Relaxed structures: NaCrO2

One point defect at a time was put into NaCrO2: Na vacancy; Cr vacancy. The perfect cell has 28 atoms. Its lattice was held, and the atoms relaxed.

A neutral Na vacancy in NaCrO2 (R-3m), 28-atom cell, spin-polarized, not the ground state, relaxed in r2SCAN (VASP):
{"group": "R-3", "cell": {"a": 7.915, "c": 15.782}, "sites": [["Cr", "3b", 0, 0, 0.5], ["Cr", "18f", 0.0476, 0.2368, 0.1655], ["Na", "18f", 0.0564, 0.2501, 0.6667], ["O", "6c", 0, 0, 0.2321], ["O", "18f", 0.0482, 0.238, 0.4342], ["O", "18f", 0.0484, 0.241, 0.896]]}

A neutral Na vacancy in NaCrO2 (R-3m), 28-atom cell, spin-polarized, not the ground state, relaxed in PBEsol (VASP):
{"group": "R-3", "cell": {"a": 7.9, "c": 15.775}, "sites": [["Cr", "3b", 0, 0, 0.5], ["Cr", "18f", 0.0475, 0.2369, 0.1656], ["Na", "18f", 0.0568, 0.2507, 0.6667], ["O", "6c", 0, 0, 0.2312], ["O", "18f", 0.048, 0.2378, 0.4352], ["O", "18f", 0.0484, 0.2405, 0.8949]]}

A neutral Cr vacancy in NaCrO2 (R-3m), 28-atom cell, spin-polarized, not the ground state, relaxed in r2SCAN (VASP):
{"group": "P-1", "cell": {"a": 6.968, "b": 6.968, "c": 6.968, "alpha": 69.21, "beta": 69.21, "gamma": 69.21}, "sites": [["Cr", "2i", 0.1402, 0.281, 0.0792], ["Cr", "2i", 0.2809, 0.5791, 0.6401], ["Cr", "2i", 0.4208, 0.8598, 0.219], ["Na", "1e", 0.5, 0.5, 0], ["Na", "2i", 0.0697, 0.6634, 0.2835], ["Na", "2i", 0.2166, 0.9294, 0.8372], ["Na", "2i", 0.3373, 0.216, 0.4299], ["O", "2i", 0.0111, 0.3392, 0.3512], ["O", "2i", 0.1488, 0.989, 0.1608], ["O", "2i", 0.1619, 0.5929, 0.9442], ["O", "2i", 0.2713, 0.2712, 0.7712], ["O", "2i", 0.3391, 0.8511, 0.5111], ["O", "2i", 0.4071, 0.5558, 0.338], ["O", "2i", 0.4442, 0.162, 0.0929]]}

A neutral Cr vacancy in NaCrO2 (R-3m), 28-atom cell, spin-polarized, not the ground state, relaxed in PBEsol (VASP):
{"group": "P-1", "cell": {"a": 6.961, "b": 6.961, "c": 6.961, "alpha": 69.15, "beta": 69.15, "gamma": 69.15}, "sites": [["Cr", "2i", 0.1403, 0.2808, 0.0788], ["Cr", "2i", 0.2806, 0.5789, 0.6402], ["Cr", "2i", 0.421, 0.8598, 0.2193], ["Na", "1e", 0.5, 0.5, 0], ["Na", "2i", 0.0704, 0.6631, 0.2843], ["Na", "2i", 0.2157, 0.9296, 0.8369], ["Na", "2i", 0.3369, 0.2157, 0.4296], ["O", "2i", 0.01, 0.3392, 0.3489], ["O", "2i", 0.1511, 0.9902, 0.1608], ["O", "2i", 0.1609, 0.592, 0.9437], ["O", "2i", 0.2721, 0.272, 0.772], ["O", "2i", 0.3392, 0.8489, 0.5099], ["O", "2i", 0.408, 0.5563, 0.3391], ["O", "2i", 0.4437, 0.1609, 0.0919]]}
